Relaxed structures: Ni2CuAl3

In Ni2CuAl3, every Cu atom was replaced by Ag or Pt. Each began in the structure of Ni2CuAl3, and the atoms and the lattice relaxed within its symmetry.

Ni2CuAl3 (Cmmm), relaxed in GAM (VASP):
{"group": "Cmmm", "cell": {"a": 4.114, "b": 12.345, "c": 2.943}, "sites": [["Al", "2c", 0, 0.5, 0.5], ["Al", "4j", 0, 0.1714, 0.5], ["Cu", "2a", 0, 0, 0], ["Ni", "4i", 0, 0.3348, 0]]}

Ni2CuAl3 (Cmmm), relaxed in optB86b-vdW (VASP):
{"group": "Cmmm", "cell": {"a": 4.091, "b": 12.278, "c": 2.931}, "sites": [["Al", "2c", 0, 0.5, 0.5], ["Al", "4j", 0, 0.1711, 0.5], ["Cu", "2a", 0, 0, 0], ["Ni", "4i", 0, 0.3346, 0]]}

Ni2CuAl3 (Cmmm), relaxed in LDA (CP2K):
{"group": "Cmmm", "cell": {"a": 4.019, "b": 12.061, "c": 2.872}, "sites": [["Al", "2c", 0, 0.5, 0.5], ["Al", "4j", 0, 0.1712, 0.5], ["Cu", "2a", 0, 0, 0], ["Ni", "4i", 0, 0.3345, 0]]}

Ni2AgAl3 (Cmmm), relaxed in PBEsol (our DFT code):
{"group": "Cmmm", "cell": {"a": 4.224, "b": 12.571, "c": 2.953}, "sites": [["Ag", "2a", 0, 0, 0], ["Al", "2c", 0, 0.5, 0.5], ["Al", "4j", 0, 0.1795, 0.5], ["Ni", "4i", 0, 0.3366, 0]]}

Ni2AgAl3 (Cmmm), relaxed in GAM (VASP):
{"group": "Cmmm", "cell": {"a": 4.277, "b": 12.744, "c": 2.987}, "sites": [["Ag", "2a", 0, 0, 0], ["Al", "2c", 0, 0.5, 0.5], ["Al", "4j", 0, 0.18, 0.5], ["Ni", "4i", 0, 0.337, 0]]}

Ni2AgAl3 (Cmmm), relaxed in optB86b-vdW (VASP):
{"group": "Cmmm", "cell": {"a": 4.251, "b": 12.646, "c": 2.968}, "sites": [["Ag", "2a", 0, 0, 0], ["Al", "2c", 0, 0.5, 0.5], ["Al", "4j", 0, 0.1798, 0.5], ["Ni", "4i", 0, 0.3369, 0]]}

Ni2AgAl3 (Cmmm), relaxed in r2SCAN+rVV10 (our DFT code):
{"group": "Cmmm", "cell": {"a": 4.223, "b": 12.57, "c": 2.948}, "sites": [["Ag", "2a", 0, 0, 0], ["Al", "2c", 0, 0.5, 0.5], ["Al", "4j", 0, 0.1796, 0.5], ["Ni", "4i", 0, 0.3363, 0]]}

Ni2AgAl3 (Cmmm), relaxed in HSE06 (our DFT code):
{"group": "Cmmm", "cell": {"a": 4.273, "b": 12.7, "c": 2.922}, "sites": [["Ag", "2a", 0, 0, 0], ["Al", "2c", 0, 0.5, 0.5], ["Al", "4j", 0, 0.1811, 0.5], ["Ni", "4i", 0, 0.3378, 0]]}

Ni2AgAl3 (Cmmm), relaxed in LDA (CP2K):
{"group": "Cmmm", "cell": {"a": 4.176, "b": 12.414, "c": 2.919}, "sites": [["Ag", "2a", 0, 0, 0], ["Al", "2c", 0, 0.5, 0.5], ["Al", "4j", 0, 0.1802, 0.5], ["Ni", "4i", 0, 0.3366, 0]]}

Ni2PtAl3 (Cmmm), relaxed in optB86b-vdW (VASP):
{"group": "Cmmm", "cell": {"a": 4.142, "b": 12.363, "c": 3.016}, "sites": [["Al", "2c", 0, 0.5, 0.5], ["Al", "4j", 0, 0.1751, 0.5], ["Ni", "4i", 0, 0.3361, 0], ["Pt", "2a", 0, 0, 0]]}

Ni2PtAl3 (Cmmm), relaxed in HSE06 (our DFT code):
{"group": "Cmmm", "cell": {"a": 4.147, "b": 12.361, "c": 2.974}, "sites": [["Al", "2c", 0, 0.5, 0.5], ["Al", "4j", 0, 0.1753, 0.5], ["Ni", "4i", 0, 0.3373, 0], ["Pt", "2a", 0, 0, 0]]}

Ni2PtAl3 (Cmmm), held on the lattice of Ni2CuAl3, relaxed in r2SCAN (our DFT code):
{"group": "Cmmm", "cell": {"a": 4.07, "b": 12.22, "c": 2.914}, "sites": [["Al", "2c", 0, 0.5, 0.5], ["Al", "4j", 0, 0.1757, 0.5], ["Ni", "4i", 0, 0.3365, 0], ["Pt", "2a", 0, 0, 0]]}

Ni2PtAl3 (Cmmm), held on the lattice of Ni2CuAl3, relaxed in PBEsol (our DFT code):
{"group": "Cmmm", "cell": {"a": 4.068, "b": 12.212, "c": 2.913}, "sites": [["Al", "2c", 0, 0.5, 0.5], ["Al", "4j", 0, 0.1758, 0.5], ["Ni", "4i", 0, 0.3369, 0], ["Pt", "2a", 0, 0, 0]]}

Ni2PtAl3 (Cmmm), held on the lattice of Ni2CuAl3, relaxed in optB86b-vdW (VASP):
{"group": "Cmmm", "cell": {"a": 4.091, "b": 12.279, "c": 2.931}, "sites": [["Al", "2c", 0, 0.5, 0.5], ["Al", "4j", 0, 0.1758, 0.5], ["Ni", "4i", 0, 0.3367, 0], ["Pt", "2a", 0, 0, 0]]}

Ni2PtAl3 (Cmmm), held on the lattice of Ni2CuAl3, relaxed in r2SCAN+rVV10 (our DFT code):
{"group": "Cmmm", "cell": {"a": 4.062, "b": 12.194, "c": 2.907}, "sites": [["Al", "2c", 0, 0.5, 0.5], ["Al", "4j", 0, 0.1757, 0.5], ["Ni", "4i", 0, 0.3366, 0], ["Pt", "2a", 0, 0, 0]]}

Ni2PtAl3 (Cmmm), held on the lattice of Ni2CuAl3, relaxed in HSE06 (our DFT code):
{"group": "Cmmm", "cell": {"a": 4.119, "b": 12.367, "c": 2.872}, "sites": [["Al", "2c", 0, 0.5, 0.5], ["Al", "4j", 0, 0.1764, 0.5], ["Ni", "4i", 0, 0.338, 0], ["Pt", "2a", 0, 0, 0]]}
